Relaxed structures: Ag2Te2Se

In Ag2Te2Se, every Ag atom was replaced by Cu or Au. Each began in the structure of Ag2Te2Se, and the atoms and the lattice relaxed within its symmetry.

Ag2Te2Se (C2/m), relaxed in AM05 (VASP):
{"group": "C2/m", "cell": {"a": 7.261, "b": 4.113, "c": 8.853, "beta": 106.01}, "sites": [["Ag", "4i", 0.2252, 0.5, 0.1674], ["Se", "2a", 0, 0, 0], ["Te", "4i", 0.0475, 0.5, 0.6596]]}

Ag2Te2Se (C2/m), relaxed in SCAN+rVV10 (VASP):
{"group": "C2/m", "cell": {"a": 7.229, "b": 4.073, "c": 9.038, "beta": 106.27}, "sites": [["Ag", "4i", 0.229, 0.5, 0.1688], ["Se", "2a", 0, 0, 0], ["Te", "4i", 0.0409, 0.5, 0.6555]]}

Ag2Te2Se (C2/m), relaxed in HSE06 (our DFT code):
{"group": "C2/m", "cell": {"a": 7.233, "b": 4.169, "c": 9.073, "beta": 106.17}, "sites": [["Ag", "4i", 0.2224, 0.5, 0.1643], ["Se", "2a", 0, 0, 0], ["Te", "4i", 0.0486, 0.5, 0.652]]}

Cu2Te2Se (started in R-3m), unstable to distortion according to a learned potential, relaxed in r2SCAN (our DFT code):
{"group": "C2/m", "cell": {"a": 6.755, "b": 3.896, "c": 8.723, "beta": 105.01}, "sites": [["Cu", "4i", 0.2232, 0.5, 0.1678], ["Se", "2a", 0, 0, 0], ["Te", "4i", 0.054, 0.5, 0.6651]]}

Au2Te2Se (C2/m), unstable to distortion according to a learned potential, relaxed in AM05 (VASP):
{"group": "C2/m", "cell": {"a": 7.017, "b": 4.043, "c": 8.421, "beta": 105.86}, "sites": [["Au", "4i", 0.1031, 0.5, 0.8129], ["Se", "2a", 0, 0, 0], ["Te", "4i", 0.2086, 0, 0.631]]}

Au2Te2Se (C2/m), unstable to distortion according to a learned potential, relaxed in r2SCAN (our DFT code):
{"group": "C2/m", "cell": {"a": 7.081, "b": 4.079, "c": 8.544, "beta": 105.75}, "sites": [["Au", "4i", 0.1025, 0.5, 0.8122], ["Se", "2a", 0, 0, 0], ["Te", "4i", 0.2074, 0, 0.6298]]}

Au2Te2Se (C2/m), unstable to distortion according to a learned potential, relaxed in SCAN+rVV10 (VASP):
{"group": "C2/m", "cell": {"a": 6.998, "b": 4.026, "c": 8.424, "beta": 105.75}, "sites": [["Au", "4i", 0.1013, 0.5, 0.8086], ["Se", "2a", 0, 0, 0], ["Te", "4i", 0.2083, 0, 0.6308]]}

Au2Te2Se (C2/m), unstable to distortion according to a learned potential, relaxed in HSE06 (our DFT code):
{"group": "C2/m", "cell": {"a": 7.063, "b": 4.07, "c": 8.493, "beta": 106.01}, "sites": [["Au", "4i", 0.1044, 0.5, 0.8131], ["Se", "2a", 0, 0, 0], ["Te", "4i", 0.21, 0, 0.6262]]}

Au2Te2Se (C2/m), unstable to distortion according to a learned potential, relaxed in optB88-vdW (CP2K):
{"group": "C2/m", "cell": {"a": 7.207, "b": 4.157, "c": 8.653, "beta": 106.0}, "sites": [["Au", "4i", 0.1045, 0.5, 0.816], ["Se", "2a", 0, 0, 0], ["Te", "4i", 0.2086, 0, 0.6304]]}

Cu2Te2Se (C2/m), held on the lattice of Ag2Te2Se, relaxed in PBEsol (our DFT code):
{"group": "C2/m", "cell": {"a": 7.208, "b": 4.085, "c": 8.904, "beta": 105.79}, "sites": [["Cu", "4i", 0.2214, 0.5, 0.178], ["Se", "2a", 0, 0, 0], ["Te", "4i", 0.0607, 0.5, 0.6771]]}

Cu2Te2Se (C2/m), held on the lattice of Ag2Te2Se, relaxed in r2SCAN (our DFT code):
{"group": "C2/m", "cell": {"a": 7.263, "b": 4.157, "c": 9.07, "beta": 105.7}, "sites": [["Cu", "4i", 0.222, 0.5, 0.1799], ["Se", "2a", 0, 0, 0], ["Te", "4i", 0.0581, 0.5, 0.6674]]}

Cu2Te2Se (C2/m), held on the lattice of Ag2Te2Se, relaxed in HSE06 (our DFT code):
{"group": "C2/m", "cell": {"a": 7.237, "b": 4.167, "c": 9.074, "beta": 106.21}, "sites": [["Cu", "4i", 0.2189, 0.5, 0.1631], ["Se", "2a", 0, 0, 0], ["Te", "4i", 0.0539, 0.5, 0.6571]]}
